Li3Ti2VO6 (C2/m)

The starting structure is Materials Project mp-867959.

Method
VASP relaxed the atoms and the lattice in PBE+U, with PBE PAW potentials (Li_sv, O, Ti_pv, V_pv), a 520 eV cutoff, Gaussian smearing of 0.05 eV, U = 3.25 eV on V d and 5×4×4 k-points along the computed cell's own vectors. r2SCAN was run once at that geometry, with no U, from the same starting spins. The spins are collinear and spin–orbit coupling is left out, so no moment has an orbital part. An atom's moment is the part within a sphere round it, so the atoms' moments needn't add up to the cell's. In a test, such moments on V to Ni lay typically 0.2 to 0.4 μB from measured ordered moments. In a test, a search of spin orders like the one below ended with antiparallel spins for three in four known antiferromagnets, and with parallel ones for seven in eight ferromagnets.

Computing times, on virtual CPUs of a shared Intel Xeon server
Method | k-points | Work | Runs | Total CPU time
PBE+U (VASP) | 5×4×4 | 1 cell of 24 atoms, relaxed | 10 | 12 h
r2SCAN (VASP) | 5×4×4 | 1 cell of 24 atoms, fixed geometry | 1 | 2.7 h
A total includes any relaxation, mostly from another method's geometry, and further runs for band edges, spin states, other properties or references, whose cells and meshes can differ.

In a metal, r2SCAN tends to overstate moments. The PBE+U formation energy is against the pure elements, each relaxed by the same method but with no U on V. It includes the fitted corrections of Wang et al. (2021) that the Materials Project uses: −0.687 eV for each O and −1.700 eV for each V. In a test on known compounds, such values lay typically 0.05 eV per atom from measured enthalpies, and over 0.18 in one case of ten. It doesn't show whether the crystal is stable against other compounds.

Structure
The crystal is monoclinic (C2/m). Its 24-atom cell in extended XYZ format, in Å:
24
Lattice="0 -5.8465 0 -6.5513 1.4616 -0.0861 1.5683 2.9233 -5.8529" pbc="T T T"
Li 0 0 0
Li -1.673 -1.462 -1.989
Li -3.31 0 -3.95
Li 0 -2.923 0
Li -1.673 1.462 -1.989
Li -3.31 -2.923 -3.95
O -1.258 0 -3.502
O -2.803 -1.462 -5.479
O -3.726 -1.462 -2.438
O -6.05 0 -1.488
O 1.067 -1.462 -4.451
O -2.18 0 -0.46
O -1.258 -2.923 -3.502
O -2.803 1.462 -5.479
O -3.726 1.462 -2.438
O -6.05 -2.923 -1.488
O 1.067 1.462 -4.451
O -2.18 -2.923 -0.46
Ti -0.827 -1.462 -4.866
Ti -4.156 0 -1.073
Ti -0.827 1.462 -4.866
Ti -4.156 -2.923 -1.073
V 0.784 -2.923 -2.926
V 0.784 0 -2.926

Spin moments in μB, in the same order of atoms:
PBE+U: 0.00 0.00 0.00 0.00 0.00 0.00 0.00 0.00 0.00 0.00 0.00 0.00 0.00 0.00 0.00 0.00 0.00 0.00 −0.01 0.01 0.01 −0.01 2.42 −2.42
r2SCAN: 0.00 0.00 0.00 0.00 0.00 0.00 −0.01 0.00 0.01 0.00 0.00 0.00 0.01 0.00 −0.01 0.00 0.00 0.00 −0.03 0.03 0.03 −0.03 2.26 −2.26

Results
Net spin moment of the 24-atom cell: PBE+U gives 0.00 μB, r2SCAN gives 0.00 μB
Formation energy: PBE+U gives −2.836 eV/atom
Volume: PBE+U gives 9.37 Å³ per atom

In PBE+U the state given has antiparallel spins that cancel, and no gap or one of under 0.1 eV. Its spins started with sizes of 3 μB on V. The cell was doubled to hold this order. The crystal was first relaxed from a start with parallel spins, and two other patterns of signs were then tried at that geometry. The lower lay 66 meV per atom of V below the first state, so it was relaxed in its turn and is the one given. The first had parallel spins, with a net moment of 4.08 μB for this cell. An order that wasn't tried may lie lower. The relaxation kept the symmetry of the atoms and their starting spins. Any distortions of under 0.02 Å were then averaged out.